Relaxed structures: InGaO3

One point defect at a time was put into InGaO3: O vacancy (next to 2 Ga and 2 In); In vacancy. The perfect cell has 40 atoms. Its lattice was held, and the atoms relaxed.

InGaO3 (R32), relaxed in PBEsol (Quantum ESPRESSO):
{"group": "R32", "cell": {"a": 5.272, "c": 13.886}, "sites": [["Ga", "6c", 0, 0, 0.1054], ["In", "6c", 0, 0, 0.3919], ["O", "9d", 0, 0.2786, 0], ["O", "9e", 0, 0.6775, 0.5]]}

A neutral O vacancy (next to 2 Ga and 2 In) in InGaO3 (R32), 40-atom cell, relaxed in PBEsol (Quantum ESPRESSO):
{"group": "C2", "cell": {"a": 11.08, "b": 10.544, "c": 7.648, "beta": 93.92}, "sites": [["Ga", "4c", 0.1056, 0.9998, 0.3967], ["Ga", "4c", 0.1135, 0.5103, 0.385], ["Ga", "4c", 0.145, 0.2475, 0.1029], ["Ga", "4c", 0.1479, 0.751, 0.1094], ["In", "4c", 0.1072, 0.9986, 0.889], ["In", "4c", 0.109, 0.5001, 0.8928], ["In", "4c", 0.1153, 0.2637, 0.5954], ["In", "4c", 0.1452, 0.7473, 0.606], ["O", "2a", 0, 0.1598, 0], ["O", "2a", 0, 0.6598, 0], ["O", "2b", 0, 0.8567, 0.5], ["O", "4c", 0.0673, 0.56, 0.6339], ["O", "4c", 0.0706, 0.0688, 0.6377], ["O", "4c", 0.0799, 0.4175, 0.1655], ["O", "4c", 0.082, 0.9194, 0.1618], ["O", "4c", 0.1711, 0.1668, 0.3351], ["O", "4c", 0.1732, 0.6737, 0.3406], ["O", "4c", 0.1767, 0.3183, 0.8554], ["O", "4c", 0.181, 0.8175, 0.8617], ["O", "4c", 0.2469, 0.4118, 0.4955], ["O", "4c", 0.2499, 0.6092, 0.0043]]}

A neutral In vacancy in InGaO3 (R32), 40-atom cell, spin-polarized, relaxed in PBEsol (Quantum ESPRESSO):
{"group": "R3", "cell": {"a": 10.544, "c": 13.886}, "sites": [["Ga", "3a", 0, 0, 0.1064], ["Ga", "3a", 0, 0, 0.895], ["Ga", "9b", 0.0034, 0.5014, 0.8922], ["Ga", "9b", 0.0039, 0.4964, 0.1075], ["In", "3a", 0, 0, 0.5792], ["In", "9b", 0.0039, 0.5053, 0.3928], ["In", "9b", 0.1659, 0.3344, 0.9443], ["O", "9b", 0.0034, 0.6737, 0.8324], ["O", "9b", 0.0063, 0.1723, 0.8347], ["O", "9b", 0.0248, 0.3344, 0.337], ["O", "9b", 0.0359, 0.8191, 0.333], ["O", "9b", 0.1398, 0.1395, 0.0018], ["O", "9b", 0.1632, 0.4921, 0.168], ["O", "9b", 0.1705, 0.4953, 0.8364], ["O", "9b", 0.1725, 0.6939, 0.329]]}
